Relaxed structures: SnSi6C

Hydrostatic pressure was applied to SnSi6C. The atoms and the lattice relaxed at each pressure.

SnSi6C (P3m1), relaxed in LDA (VASP):
{"group": "P3m1", "cell": {"a": 3.71, "c": 12.569}, "sites": [["C", "1a", 0, 0, 0.9833], ["Si", "1a", 0, 0, 0.2748], ["Si", "1a", 0, 0, 0.4615], ["Si", "1c", "2/3", "1/3", 0.0216], ["Si", "1c", "2/3", "1/3", 0.2086], ["Si", "1c", "2/3", "1/3", 0.5281], ["Si", "1c", "2/3", "1/3", 0.7124], ["Sn", "1a", 0, 0, 0.8096]]}

SnSi6C (P3m1), relaxed in mBEEF (VASP):
{"group": "P3m1", "cell": {"a": 3.739, "c": 12.581}, "sites": [["C", "1a", 0, 0, 0.9828], ["Si", "1a", 0, 0, 0.2751], ["Si", "1a", 0, 0, 0.4623], ["Si", "1c", "2/3", "1/3", 0.0225], ["Si", "1c", "2/3", "1/3", 0.2099], ["Si", "1c", "2/3", "1/3", 0.5277], ["Si", "1c", "2/3", "1/3", 0.7125], ["Sn", "1a", 0, 0, 0.8072]]}

SnSi6C (P3m1), relaxed in HSE06 (our DFT code):
{"group": "P3m1", "cell": {"a": 3.737, "c": 12.622}, "sites": [["C", "1a", 0, 0, 0.9824], ["Si", "1a", 0, 0, 0.275], ["Si", "1a", 0, 0, 0.4621], ["Si", "1c", "2/3", "1/3", 0.0222], ["Si", "1c", "2/3", "1/3", 0.2093], ["Si", "1c", "2/3", "1/3", 0.528], ["Si", "1c", "2/3", "1/3", 0.7126], ["Sn", "1a", 0, 0, 0.8085]]}

SnSi6C (P3m1), at 5 GPa, relaxed in PBEsol (our DFT code):
{"group": "P3m1", "cell": {"a": 3.651, "c": 12.5}, "sites": [["C", "1a", 0, 0, 0.9855], ["Si", "1a", 0, 0, 0.2748], ["Si", "1a", 0, 0, 0.4602], ["Si", "1c", "2/3", "1/3", 0.0216], ["Si", "1c", "2/3", "1/3", 0.2074], ["Si", "1c", "2/3", "1/3", 0.5279], ["Si", "1c", "2/3", "1/3", 0.7109], ["Sn", "1a", 0, 0, 0.8117]]}

SnSi6C (P3m1), at 5 GPa, relaxed in LDA (VASP):
{"group": "P3m1", "cell": {"a": 3.639, "c": 12.437}, "sites": [["C", "1a", 0, 0, 0.9848], ["Si", "1a", 0, 0, 0.2749], ["Si", "1a", 0, 0, 0.4605], ["Si", "1c", "2/3", "1/3", 0.0215], ["Si", "1c", "2/3", "1/3", 0.2075], ["Si", "1c", "2/3", "1/3", 0.5283], ["Si", "1c", "2/3", "1/3", 0.7115], ["Sn", "1a", 0, 0, 0.8111]]}

SnSi6C (P3m1), at 5 GPa, relaxed in r2SCAN (our DFT code):
{"group": "P3m1", "cell": {"a": 3.679, "c": 12.486}, "sites": [["C", "1a", 0, 0, 0.9837], ["Si", "1a", 0, 0, 0.2752], ["Si", "1a", 0, 0, 0.4615], ["Si", "1c", "2/3", "1/3", 0.0223], ["Si", "1c", "2/3", "1/3", 0.2088], ["Si", "1c", "2/3", "1/3", 0.528], ["Si", "1c", "2/3", "1/3", 0.7117], ["Sn", "1a", 0, 0, 0.8088]]}

SnSi6C (P3m1), at 5 GPa, relaxed in mBEEF (VASP):
{"group": "P3m1", "cell": {"a": 3.668, "c": 12.438}, "sites": [["C", "1a", 0, 0, 0.9842], ["Si", "1a", 0, 0, 0.2753], ["Si", "1a", 0, 0, 0.4615], ["Si", "1c", "2/3", "1/3", 0.0225], ["Si", "1c", "2/3", "1/3", 0.2091], ["Si", "1c", "2/3", "1/3", 0.5277], ["Si", "1c", "2/3", "1/3", 0.7115], ["Sn", "1a", 0, 0, 0.8083]]}

SnSi6C (P3m1), at 5 GPa, relaxed in HSE06 (our DFT code):
{"group": "P3m1", "cell": {"a": 3.664, "c": 12.493}, "sites": [["C", "1a", 0, 0, 0.984], ["Si", "1a", 0, 0, 0.275], ["Si", "1a", 0, 0, 0.461], ["Si", "1c", "2/3", "1/3", 0.0223], ["Si", "1c", "2/3", "1/3", 0.2083], ["Si", "1c", "2/3", "1/3", 0.5279], ["Si", "1c", "2/3", "1/3", 0.7115], ["Sn", "1a", 0, 0, 0.8101]]}

SnSi6C (P3m1), at 10 GPa, relaxed in PBEsol (our DFT code):
{"group": "P3m1", "cell": {"a": 3.572, "c": 12.465}, "sites": [["C", "1a", 0, 0, 0.9868], ["Si", "1a", 0, 0, 0.2755], ["Si", "1a", 0, 0, 0.4584], ["Si", "1c", "2/3", "1/3", 0.0222], ["Si", "1c", "2/3", "1/3", 0.2059], ["Si", "1c", "2/3", "1/3", 0.5281], ["Si", "1c", "2/3", "1/3", 0.7089], ["Sn", "1a", 0, 0, 0.8141]]}

SnSi6C (P3m1), at 10 GPa, relaxed in LDA (VASP):
{"group": "P3m1", "cell": {"a": 3.564, "c": 12.395}, "sites": [["C", "1a", 0, 0, 0.9861], ["Si", "1a", 0, 0, 0.2755], ["Si", "1a", 0, 0, 0.4589], ["Si", "1c", "2/3", "1/3", 0.022], ["Si", "1c", "2/3", "1/3", 0.206], ["Si", "1c", "2/3", "1/3", 0.5285], ["Si", "1c", "2/3", "1/3", 0.7097], ["Sn", "1a", 0, 0, 0.8133]]}

SnSi6C (P3m1), at 10 GPa, relaxed in r2SCAN (our DFT code):
{"group": "P3m1", "cell": {"a": 3.618, "c": 12.377}, "sites": [["C", "1a", 0, 0, 0.9849], ["Si", "1a", 0, 0, 0.2753], ["Si", "1a", 0, 0, 0.4606], ["Si", "1c", "2/3", "1/3", 0.0222], ["Si", "1c", "2/3", "1/3", 0.2078], ["Si", "1c", "2/3", "1/3", 0.5281], ["Si", "1c", "2/3", "1/3", 0.7109], ["Sn", "1a", 0, 0, 0.8102]]}

SnSi6C (P3m1), at 10 GPa, relaxed in mBEEF (VASP):
{"group": "P3m1", "cell": {"a": 3.609, "c": 12.326}, "sites": [["C", "1a", 0, 0, 0.9852], ["Si", "1a", 0, 0, 0.2754], ["Si", "1a", 0, 0, 0.4608], ["Si", "1c", "2/3", "1/3", 0.0224], ["Si", "1c", "2/3", "1/3", 0.2083], ["Si", "1c", "2/3", "1/3", 0.5278], ["Si", "1c", "2/3", "1/3", 0.7108], ["Sn", "1a", 0, 0, 0.8093]]}

SnSi6C (P3m1), at 10 GPa, relaxed in HSE06 (our DFT code):
{"group": "P3m1", "cell": {"a": 3.606, "c": 12.385}, "sites": [["C", "1a", 0, 0, 0.985], ["Si", "1a", 0, 0, 0.2752], ["Si", "1a", 0, 0, 0.4602], ["Si", "1c", "2/3", "1/3", 0.022], ["Si", "1c", "2/3", "1/3", 0.2074], ["Si", "1c", "2/3", "1/3", 0.5282], ["Si", "1c", "2/3", "1/3", 0.7108], ["Sn", "1a", 0, 0, 0.8111]]}

SnSi6C (P3m1), at 15 GPa, relaxed in PBEsol (our DFT code):
{"group": "P3m1", "cell": {"a": 3.496, "c": 12.479}, "sites": [["C", "1a", 0, 0, 0.9878], ["Si", "1a", 0, 0, 0.2764], ["Si", "1a", 0, 0, 0.4567], ["Si", "1c", "2/3", "1/3", 0.0229], ["Si", "1c", "2/3", "1/3", 0.2042], ["Si", "1c", "2/3", "1/3", 0.5289], ["Si", "1c", "2/3", "1/3", 0.7069], ["Sn", "1a", 0, 0, 0.8162]]}

SnSi6C (P3m1), at 15 GPa, relaxed in LDA (VASP):
{"group": "P3m1", "cell": {"a": 3.483, "c": 12.432}, "sites": [["C", "1a", 0, 0, 0.9871], ["Si", "1a", 0, 0, 0.2765], ["Si", "1a", 0, 0, 0.4568], ["Si", "1c", "2/3", "1/3", 0.023], ["Si", "1c", "2/3", "1/3", 0.2043], ["Si", "1c", "2/3", "1/3", 0.5292], ["Si", "1c", "2/3", "1/3", 0.7072], ["Sn", "1a", 0, 0, 0.8159]]}

SnSi6C (P3m1), at 15 GPa, relaxed in r2SCAN (our DFT code):
{"group": "P3m1", "cell": {"a": 3.563, "c": 12.3}, "sites": [["C", "1a", 0, 0, 0.9859], ["Si", "1a", 0, 0, 0.2756], ["Si", "1a", 0, 0, 0.4597], ["Si", "1c", "2/3", "1/3", 0.0222], ["Si", "1c", "2/3", "1/3", 0.2068], ["Si", "1c", "2/3", "1/3", 0.5283], ["Si", "1c", "2/3", "1/3", 0.71], ["Sn", "1a", 0, 0, 0.8116]]}

SnSi6C (P3m1), at 15 GPa, relaxed in mBEEF (VASP):
{"group": "P3m1", "cell": {"a": 3.557, "c": 12.236}, "sites": [["C", "1a", 0, 0, 0.9863], ["Si", "1a", 0, 0, 0.2755], ["Si", "1a", 0, 0, 0.46], ["Si", "1c", "2/3", "1/3", 0.0221], ["Si", "1c", "2/3", "1/3", 0.2073], ["Si", "1c", "2/3", "1/3", 0.5281], ["Si", "1c", "2/3", "1/3", 0.7101], ["Sn", "1a", 0, 0, 0.8107]]}

SnSi6C (P3m1), at 15 GPa, relaxed in HSE06 (our DFT code):
{"group": "P3m1", "cell": {"a": 3.553, "c": 12.3}, "sites": [["C", "1a", 0, 0, 0.9857], ["Si", "1a", 0, 0, 0.2756], ["Si", "1a", 0, 0, 0.4595], ["Si", "1c", "2/3", "1/3", 0.0219], ["Si", "1c", "2/3", "1/3", 0.2065], ["Si", "1c", "2/3", "1/3", 0.5285], ["Si", "1c", "2/3", "1/3", 0.7102], ["Sn", "1a", 0, 0, 0.8121]]}
